Computed properties of Fe2Co3Pd3 (Fmmm)

Fe2Co3Pd3 was modelled from Fe2Co3Ni3 (Fmmm; itself made from FeCo3 by substitution) by replacing Ni by Pd.

How was it computed?
We optimised the atoms and lattice with plane-wave PBEsol, keeping the symmetry. For comparison we relaxed it with the machine-learned potential MACE-MPA-0.

Computing times, on virtual CPUs of a shared Intel Xeon (Granite Rapids) server
Method | k-points | One run
PBEsol | 9×9×9 | 66 s on 8 CPUs
MACE-MPA-0 | n/a | under 1 s on 1 CPU
One run is the wall time to compute the 8-atom cell from scratch, at fixed geometry with those k-points, plus any analysis of its bands, orbitals and charges, which differs between methods.

The density of states is a broadened average over interpolated bands, and can be 20% or more from the value at the Fermi level itself. Bulk Fe2Co3Pd3 was computed with parallel spins. At its relaxed geometry under PBEsol, the lower of two antiparallel starts ends about 125 meV per magnetic atom higher, and no other order was tried.

Where are the atoms?
{"space_group": "Fmmm (No. 69)", "abc_angstrom": [7.304, 7.355, 7.388], "angles": [90, 90, 90], "sites": [["Fe", "8d", 0.25, 0, 0.25], ["Co", "4a", 0, 0, 0], ["Co", "8e", 0.25, 0.25, 0], ["Pd", "8c", 0, 0.25, 0.25], ["Pd", "4b", 0, 0, 0.5]]}

What is known of its stability?
At 0 K, MACE-MPA-0 finds no imaginary vibration in a supercell of 64 atoms. In PBEsol it is unstable against its elements.

What does the calculation predict?
Property | PBEsol | MACE-MPA-0
Formation energy (eV/atom) | 0.036 | 0.023
Spin moment per atom (μB) | 1.48 | n/a
Volume per atom (Å³) | 12.40 | 13.20
Bulk modulus (GPa) | 207 | 173
Density of states at E_F (states/eV per atom) | 0.83 | n/a
Shear modulus (GPa) | 98 | 84

It has no band gap in PBEsol, and the states at the Fermi level are mainly Co d. The force field EAM disagrees on the shear modulus, giving 57 GPa. r2SCAN in a DFT program has no result, as it didn't converge within the allowed steps.